Relaxed structures: Ru2CoNiAl4

One point defect at a time was put into Ru2CoNiAl4: Co-on-Al antisite (14-fold site); Ni-on-Al antisite (14-fold site); Ni vacancy. The perfect cell has 32 atoms. Its lattice was held, and the atoms relaxed.

A neutral Co-on-Al antisite (14-fold site) in Ru2CoNiAl4 (R-3m), 32-atom cell, spin-polarized, relaxed in PBEsol (VASP):
{"group": "R3m", "cell": {"a": 8.236, "c": 20.155}, "sites": [["Al", "3a", 0, 0, 0.1263], ["Al", "3a", 0, 0, 0.3766], ["Al", "3a", 0, 0, 0.6238], ["Al", "9b", 0, 0.5, 0.8737], ["Al", "9b", 0.0002, 0.5001, 0.3761], ["Al", "9b", 0.0025, 0.5012, 0.6232], ["Al", "9b", 0.1674, 0.3348, 0.46], ["Co", "3a", 0, 0, 0.5007], ["Co", "3a", 0, 0, 0.8744], ["Co", "9b", 0.0013, 0.5006, 0.5], ["Ni", "3a", 0, 0, 0.0002], ["Ni", "9b", 0.1671, 0.3342, 0.3332], ["Ru", "3a", 0, 0, 0.2515], ["Ru", "3a", 0, 0, 0.7501], ["Ru", "9b", 0.1669, 0.3337, 0.0821], ["Ru", "9b", 0.1678, 0.3356, 0.5839]]}

A neutral Ni-on-Al antisite (14-fold site) in Ru2CoNiAl4 (R-3m), 32-atom cell, spin-polarized, relaxed in PBEsol (VASP):
{"group": "R3m", "cell": {"a": 8.236, "c": 20.155}, "sites": [["Al", "3a", 0, 0, 0.1263], ["Al", "3a", 0, 0, 0.3767], ["Al", "3a", 0, 0, 0.6241], ["Al", "9b", 0.0001, 0.5, 0.8736], ["Al", "9b", 0.0006, 0.5003, 0.3761], ["Al", "9b", 0.003, 0.5015, 0.6229], ["Al", "9b", 0.1677, 0.3353, 0.4601], ["Co", "3a", 0, 0, 0.5007], ["Co", "9b", 0.0011, 0.5006, 0.4999], ["Ni", "3a", 0, 0, 0], ["Ni", "3a", 0, 0, 0.8749], ["Ni", "9b", 0.167, 0.3339, 0.3333], ["Ru", "3a", 0, 0, 0.2516], ["Ru", "3a", 0, 0, 0.7504], ["Ru", "9b", 0.1669, 0.3338, 0.082], ["Ru", "9b", 0.1676, 0.3351, 0.5838]]}

A neutral Ni vacancy in Ru2CoNiAl4 (R-3m), 32-atom cell, relaxed in PBEsol (VASP):
{"group": "R-3m", "cell": {"a": 8.236, "c": 20.155}, "sites": [["Al", "6c", 0, 0, 0.1248], ["Al", "6c", 0, 0, 0.3758], ["Al", "18h", 0.002, 0.501, 0.8739], ["Al", "18h", 0.0054, 0.5027, 0.6242], ["Co", "3b", 0, 0, 0.5], ["Co", "9d", 0, 0.5, 0.5], ["Ni", "9e", 0, 0.5, 0], ["Ru", "6c", 0, 0, 0.2513], ["Ru", "18h", 0.0032, 0.5016, 0.2505]]}
